Relaxed structures: GeBi2Te4

Sheets with different numbers of (0001) layers were taken from layered GeBi2Te4, stacked as in the bulk. Each sheet stands free in vacuum, and its atoms and in-plane lattice relaxed.

GeBi2Te4 (R-3m), relaxed in rVV10:
{"group": "R-3m", "cell": {"a": 4.434, "c": 41.833}, "sites": [["Bi", "6c", 0, 0, 0.4244], ["Ge", "3a", 0, 0, 0], ["Te", "6c", 0, 0, 0.1333], ["Te", "6c", 0, 0, 0.2929]]}
